Crystal record: Nd2Fe2Al (Cmce)

The starting structure is that of Ce2Ru2Al (Cmce), with Ce replaced by Nd, and Ru replaced by Fe.

VASP relaxed the atoms and the lattice in PBE, with PBE PAW potentials (Al, Fe_pv, Nd_3), a 520 eV cutoff, Gaussian smearing of 0.1 eV and 5×4×3 k-points along the computed cell's own vectors. The spins are collinear and spin–orbit coupling is left out, so no moment has an orbital part. An atom's moment is the part within a sphere round it, so the atoms' moments needn't add up to the cell's. In a test, such moments on V to Ni lay typically 0.2 to 0.4 μB from measured ordered moments. In a test, a search of spin orders like the one below ended with antiparallel spins for three in four known antiferromagnets, and with parallel ones for seven in eight ferromagnets.

Computing times, on virtual CPUs of a shared server
Method | k-points | Work | Runs | Total CPU time
PBE (VASP) | 5×4×3 | 1 cell of 20 atoms, relaxed | 9 | 5.4 h
A total includes any relaxation, mostly from another method's geometry, and further runs for band edges, spin states, other properties or references, whose cells and meshes can differ.

The atoms moved far, or the cell changed much in shape, as it relaxed. So its bonds may not be those of the starting structure. The 4f electrons of Nd are frozen in the core, as in Nd³⁺, so no computed moment includes theirs. By Hund's rules the free ion has 3.27 μB, from spin and orbit together, and a crystal's field can lower that. The PBE formation energy is against the pure elements, each relaxed by the same method, and has no fitted corrections. In a test on known compounds, such values lay typically 0.05 eV per atom from measured enthalpies, and over 0.18 in one case of ten. It doesn't show whether the crystal is stable against other compounds.

Property | Method and value
Net spin moment of the 20-atom cell, without the 4f electrons of Nd | PBE gives 0.00 μB
Formation energy | PBE gives −0.051 eV/atom
Volume | PBE gives 20.79 Å³ per atom

In PBE the state given has antiparallel spins that cancel, and no gap or one of under 0.1 eV. Its spins started with sizes of 3 μB on Fe. The cell was doubled to hold this order. The crystal was first relaxed from a start with parallel spins, and two other patterns of signs were then tried at that geometry. The lower lay 22 meV per atom of Fe below the first state, so it was relaxed in its turn and is the one given. The first had parallel spins, with a net moment of 12.03 μB for this cell. An order that wasn't tried may lie lower. The relaxation kept the symmetry of the atoms and their starting spins. Any distortions of under 0.02 Å were then averaged out.

The crystal is orthorhombic (Cmce). Its 20-atom cell in fractional coordinates:
a, b, c = 5.311, 7.93, 9.872 Å; α, β, γ = 90°, 90°, 90°
Al 0.5 0.5 0
Al 0 0 0
Al 0 0.5 0.5
Al 0.5 0 0.5
Fe 0.25 0.75 0.0888
Fe 0.25 0.25 0.9112
Fe 0.75 0.25 0.9112
Fe 0.75 0.75 0.0888
Fe 0.75 0.75 0.5888
Fe 0.75 0.25 0.4112
Fe 0.25 0.25 0.4112
Fe 0.25 0.75 0.5888
Nd 0.5 0.601 0.3404
Nd 0.5 0.399 0.6596
Nd 0.5 0.101 0.1596
Nd 0.5 0.899 0.8404
Nd 0 0.601 0.8404
Nd 0 0.399 0.1596
Nd 0 0.101 0.6596
Nd 0 0.899 0.3404

Spin moments in μB, without the 4f electrons of Nd, in the same order of atoms:
PBE: −0.04 −0.04 0.04 0.04 1.83 1.83 1.83 1.83 −1.83 −1.83 −1.83 −1.83 0.07 0.07 −0.07 −0.07 −0.07 −0.07 0.07 0.07